Hf2NbCN2 (I4mm)

The starting structure is that of HfN (Fm-3m), with 1/3 of the N replaced by C and 1/3 of the Hf replaced by Nb in one ordered arrangement.

Method
The geometry is from PBEsol (VASP, 520 eV cutoff) under symmetry constraints. Values from the machine-learned potential PET-OMat-S follow a separate relaxation.

Computing times, on virtual CPUs of a shared server
Method | k-points | One run
PBEsol (VASP) | 11×11×11 | 3.3 min on 1 CPU
r2SCAN (VASP) | 11×11×11 | 4 min on 2 CPUs
PET-OMat-S | n/a | under 1 s on 1 CPU
One run is the wall time to compute the 6-atom cell from scratch, at fixed geometry with those k-points, plus any analysis of its bands, orbitals and charges, which differs between methods.

The formation energy's elemental references include diamond-cubic C. The plasma energy is the unscreened one, from the bands' slopes on the Fermi surface, which was sampled on a fine grid of its own, and not on the k-mesh. It is not the plasmon's energy, which is shifted by transitions between bands. Among metals that have been measured, Drude fits to optical data mostly come within 10% of such values for simple and noble metals. They are up to about 40% lower for transition metals and their compounds, and lower still for strongly correlated ones. The mean over directions is a root mean square, and can be far from the value in any one direction: here the values in the basal plane and along c differ by a factor of up to 2.1. Spin-orbit coupling can matter with Hf: in tests on metals with 5d elements, it lowered the plasma energy by 5% typically and 17% at most. The product ρλ of resistivity and mean free path follows from the Fermi surface alone, which was sampled on a fine grid of its own, and not on the k-mesh. It assumes one mean free path λ for all electrons, and gives neither ρ nor λ by itself. The smaller it is, the less resistivity a thin film's or wire's surfaces add. As a guide to real films it is rough: among metals that have been measured, fits to resistivity against thickness match it for some, and are larger for most, at times tenfold. The mean over directions is a harmonic one, and can be far from the value in any one direction: here the values in the basal plane and along c differ by a factor of up to 3.1. Spin-orbit coupling can matter with Hf: in tests on W and Pt, it raised ρλ by 10 to 25%.

Structure
The crystal is tetragonal, I4mm (No. 107), with a = 3.171 Å, c = 13.507 Å. Its sites are C 2a (0, 0, 0.5005); N 2a (0, 0, 0.1679), 2a (0, 0, 0.8317); Nb 2a (0, 0, 0.3380); Hf 2a (0, 0, 0.9961), 2a (0, 0, 0.6657).

Stability
At 0 K, PET-OMat-S finds it unstable, with imaginary vibration in a supercell of 24 atoms (down to 38i cm⁻¹).

Properties
Formation energy (eV/atom): PBEsol gives −1.463, PET-OMat-S gives −1.312
Volume per atom (Å³): PBEsol gives 11.32, PET-OMat-S gives 11.74
Drude plasma energy (mean over directions), in eV: PBEsol gives 6.77
Resistivity times mean free path, ρλ (mean over directions), in 10⁻¹⁶ Ω m²: PBEsol gives 8.82

It has no band gap in PBEsol, and the states at the Fermi level are mainly Nb d and Hf d.